Computed properties of VHgBr4 (C2/m)

This crystal was modelled from VCdBr4 (C2/m) by replacing Cd by Hg.

Method
r2SCAN+D3(BJ): meta-GGA DFT (our DFT code), gave the structure
HSE06+D3(BJ): hybrid DFT (our DFT code), relaxed for itself
rVV10: plane-wave DFT (our DFT code), relaxed for itself

Computing times, on virtual CPUs of a shared AMD EPYC server
Method | k-points | One run
r2SCAN+D3(BJ) (our DFT code) | 10×6×10 | 95 s on 2 CPUs
rVV10 (our DFT code) | 10×6×10 | 1.9 min on 2 CPUs
r2SCAN+rVV10 (our DFT code) | 10×6×10 | 65 s on 2 CPUs
TASK (VASP) | 10×6×10 | not given
HSE06+D3(BJ) (our DFT code) | 4×3×4 | 41 s on 2 CPUs
PBEsol+DMFT (w2dynamics) | 10×6×10 | not given
One run is the wall time to compute the 6-atom cell from scratch, at fixed geometry with those k-points, plus any analysis of its bands, orbitals and charges, which differs between methods. Semilocal runs correct the energies, forces and stresses of HSE06+D3(BJ) (our DFT code) for a coarse k-mesh, and a single run's time leaves them out. DMFT's k-points and times are for primitive cells, which can have fewer atoms, and one run covers its bands and all the iterations of its loop.

Spin-orbit coupling is left out of the properties listed below, though the crystal holds Hg. The formation energy's elemental references include the Br2 molecule. HSE06+D3(BJ) (our DFT code): In tests on layered crystals, this functional made a layer's own lattice about 1% too small, and put the layers about 3% too close. The HSE06+D3(BJ) k-mesh is coarse, which can put its gap about 0.05 eV off. The density of states is a broadened average over interpolated bands, and can be 20% or more from the value at the Fermi level itself. Bulk VHgBr4 was computed with parallel spins. At its relaxed geometry under rVV10, the lower of two antiparallel starts ends about 70 meV per magnetic atom lower, so the moment, gap and stability given are not the ground state's.

Structure
The crystal is monoclinic (C2/m). Its primitive cell in POSCAR format:
VHgBr4
1.0
0 3.891 0
-2.9827 0 6.2854
7.0772 -1.9455 -0.5743
V Br Hg
1 4 1
Direct
0.5 0.5 0
0.1205 0.476 0.241
0.8795 0.524 0.759
0.3766 0.0666 0.7533
0.6234 0.9334 0.2467
0 0 0

Stability
At 0 K, r2SCAN+D3(BJ) finds no imaginary vibration at the zone centre.

Properties
Property | r2SCAN+D3(BJ) | HSE06+D3(BJ) | rVV10
Band gap (eV) | 0.46 | 1.72 | 0.00
Formation energy (eV/atom) | −1.080 | −1.173 | −0.900
Spin moment per atom (μB) | 0.50 | 0.50 | 0.47
Volume per atom (Å³) | 27.74 | 26.57 | 28.23
Bulk modulus (GPa) | n/a | 26 | 24
Density of states at E_F (states/eV per atom) | n/a | n/a | 0.60

In r2SCAN+D3(BJ) the valence edge is mainly V d; the conduction edge is mainly Hg s and Br p. Dynamical mean-field theory (PBEsol+DMFT in w2dynamics; U = 5.8 eV and J = 0.64 eV on V d; a static U of 3 eV on Br p) describes the paramagnet at 600 K. Such results depend on U and J, and a gap is typically 0.6 eV off. The paramagnet is an insulator, whose states are 80% V d just below the gap and 13% just above. It has a gap of about 1.6 eV and unscreened d moments of up to 3.0 μB.